Relaxed structures: LaS

One point defect at a time was put into LaS: S vacancy; La vacancy; H interstitial. The perfect cell has 32 atoms. Its lattice was held, and the atoms relaxed.

A neutral S vacancy in LaS (Fm-3m), 32-atom cell, relaxed in r2SCAN:
{"group": "Im-3m", "cell": {"a": 11.778}, "sites": [["La", "8c", 0.25, 0.25, 0.25], ["La", "12d", 0, 0.25, 0.5], ["La", "12e", 0, 0, 0.253], ["S", "6b", 0, 0, 0.5], ["S", "24h", 0, 0.2498, 0.2498]]}

A neutral S vacancy in LaS (Fm-3m), 32-atom cell, relaxed in PBEsol:
{"group": "Im-3m", "cell": {"a": 11.611}, "sites": [["La", "8c", 0.25, 0.25, 0.25], ["La", "12d", 0, 0.25, 0.5], ["La", "12e", 0, 0, 0.2539], ["S", "6b", 0, 0, 0.5], ["S", "24h", 0, 0.2496, 0.2496]]}

A neutral La vacancy in LaS (Fm-3m), 32-atom cell, relaxed in r2SCAN:
{"group": "Im-3m", "cell": {"a": 11.778}, "sites": [["La", "6b", 0, 0, 0.5], ["La", "24h", 0, 0.2492, 0.2492], ["S", "8c", 0.25, 0.25, 0.25], ["S", "12d", 0, 0.25, 0.5], ["S", "12e", 0, 0, 0.2513]]}

A neutral La vacancy in LaS (Fm-3m), 32-atom cell, relaxed in PBEsol:
{"group": "Im-3m", "cell": {"a": 11.611}, "sites": [["La", "6b", 0, 0, 0.5], ["La", "24h", 0, 0.2493, 0.2493], ["S", "8c", 0.25, 0.25, 0.25], ["S", "12d", 0, 0.25, 0.5], ["S", "12e", 0, 0, 0.2502]]}

A neutral H interstitial in LaS (Fm-3m), 32-atom cell, relaxed in r2SCAN:
{"group": "I-43m", "cell": {"a": 11.778}, "sites": [["H", "2a", 0, 0, 0], ["La", "8c", 0.1191, 0.1191, 0.8809], ["La", "24g", 0.1205, 0.3733, 0.6267], ["S", "8c", 0.133, 0.133, 0.133], ["S", "24g", 0.1231, 0.1231, 0.6295]]}

A neutral H interstitial in LaS (Fm-3m), 32-atom cell, relaxed in PBEsol:
{"group": "I-43m", "cell": {"a": 11.611}, "sites": [["H", "2a", 0, 0, 0], ["La", "8c", 0.1196, 0.1196, 0.8804], ["La", "24g", 0.1211, 0.3733, 0.6267], ["S", "8c", 0.1323, 0.1323, 0.1323], ["S", "24g", 0.1231, 0.1231, 0.6291]]}
